Relaxed structures: GeS2

In GeS2, one Ge atom in 12 (site 1 of 2) was replaced by Fe or Zn. All runs used one cell of 36 atoms, in which the atoms and the lattice relaxed.

Zn substituting for Ge (site 1 of 2) in GeS2 (Fdd2), 1 in 12, relaxed in HSE06:
36
Lattice="0 0 -8.9753 -10.2822 -0.3135 0 5.4626 11.515 0" pbc="T T T"
Ge -8.659 2.797 -8.915
Ge 3.839 8.405 -8.915
S 0.966 5.136 -8.241
S -5.785 6.066 -8.241
S 0.652 1.613 -7.568
S -5.472 9.589 -7.568
Ge 2.731 5.757 -7.033
Ge -5.869 2.421 -6.892
Ge 1.049 8.78 -6.892
S -3.742 2.903 -6.65
S -1.078 8.298 -6.65
S -6.155 0.159 -6.395
S 1.336 11.043 -6.395
S -7.113 3.745 -5.603
S 2.293 7.456 -5.603
Ge -3.627 3.051 -4.391
Ge -1.192 8.15 -4.391
S -1.444 2.534 -4.299
S -3.375 8.668 -4.299
Zn -5.141 -0.157 -4.124
S -4.157 5.145 -3.804
S -0.663 6.056 -3.804
S -4.922 1.827 -3.16
S 0.102 9.375 -3.16
Ge -2.41 5.601 -2.52
Ge -1.043 2.481 -2.124
S 1.159 2.829 -2.093
S -5.979 8.372 -2.093
Ge -3.777 8.721 -2.124
S -1.76 0.593 -1.201
S -3.059 10.609 -1.201
S -2.111 4.024 -0.984
S -2.708 7.178 -0.984
Ge 0 0 0
S -6.429 2.595 -0.049
S 1.609 8.607 -0.049

Zn substituting for Ge (site 1 of 2) in GeS2 (Fdd2), 1 in 12, relaxed in PBEsol:
36
Lattice="0 0 -8.8162 -10.1494 -0.3031 0 5.3831 11.4265 0" pbc="T T T"
Ge 0 0 -8.759
Ge -8.565 2.801 -8.754
Ge 3.799 8.323 -8.754
S 0.899 5.134 -8.11
S -5.666 5.99 -8.11
S 0.674 1.61 -7.345
S -5.44 9.514 -7.345
Ge 2.692 5.713 -6.902
Ge -5.81 2.403 -6.789
Ge 1.044 8.721 -6.789
S -3.674 2.873 -6.584
S -1.092 8.25 -6.584
S -6.11 0.126 -6.337
S 1.344 10.998 -6.337
S -7.031 3.713 -5.456
S 2.264 7.41 -5.456
S -1.434 2.525 -4.25
Ge -3.616 3.045 -4.323
Ge -1.15 8.078 -4.323
S -3.333 8.598 -4.25
Zn -5.075 -0.152 -4.124
S -4.157 5.144 -3.736
S -0.609 5.98 -3.736
S -4.916 1.799 -3.105
S 0.15 9.325 -3.105
Ge -2.383 5.562 -2.461
Ge -1.065 2.442 -2.07
S 1.138 2.773 -2.087
S -5.904 8.35 -2.087
Ge -3.701 8.681 -2.07
S -1.79 0.559 -1.13
S -2.976 10.564 -1.13
S -2.117 3.987 -0.904
S -2.65 7.136 -0.904
S -6.336 2.633 -0.109
S 1.569 8.491 -0.109

Zn substituting for Ge (site 1 of 2) in GeS2 (Fdd2), 1 in 12, relaxed in r2SCAN:
36
Lattice="0 0 -8.9307 -10.1901 -0.3039 0 5.4037 11.4902 0" pbc="T T T"
Ge 0 0 -8.905
Ge -8.593 2.812 -8.877
Ge 3.806 8.374 -8.877
S 0.929 5.142 -8.203
S -5.716 6.045 -8.203
S 0.64 1.624 -7.504
S -5.427 9.562 -7.504
Ge 2.702 5.745 -6.987
Ge -5.825 2.426 -6.869
Ge 1.039 8.76 -6.869
S -3.703 2.922 -6.638
S -1.084 8.265 -6.638
S -6.119 0.157 -6.376
S 1.333 11.03 -6.376
S -7.069 3.735 -5.56
S 2.282 7.452 -5.56
Ge -3.612 3.055 -4.374
Ge -1.174 8.131 -4.374
S -1.436 2.514 -4.287
S -3.35 8.672 -4.287
Zn -5.095 -0.152 -4.132
S -4.148 5.15 -3.774
S -0.639 6.036 -3.774
S -4.903 1.815 -3.151
S 0.116 9.372 -3.151
Ge -2.393 5.593 -2.488
Ge -1.056 2.462 -2.11
S 1.142 2.83 -2.099
S -5.928 8.356 -2.099
Ge -3.73 8.724 -2.11
S -1.772 0.575 -1.174
S -3.015 10.611 -1.174
S -2.126 4.001 -0.959
S -2.66 7.186 -0.959
S -6.365 2.604 -0.073
S 1.578 8.582 -0.073
